Relaxed structures: HfZrN2

In HfZrN2, every Hf atom was replaced by Ti or Mo. Each began in the structure of HfZrN2, and the atoms and the lattice relaxed within its symmetry.

MoZrN2 (P4/mmm), held on the lattice of HfZrN2, relaxed in PBE (ABINIT):
{"group": "P4/mmm", "cell": {"a": 3.232, "c": 4.576}, "sites": [["Mo", "1b", 0, 0, 0.5], ["N", "1a", 0, 0, 0], ["N", "1d", 0.5, 0.5, 0.5], ["Zr", "1c", 0.5, 0.5, 0]]}
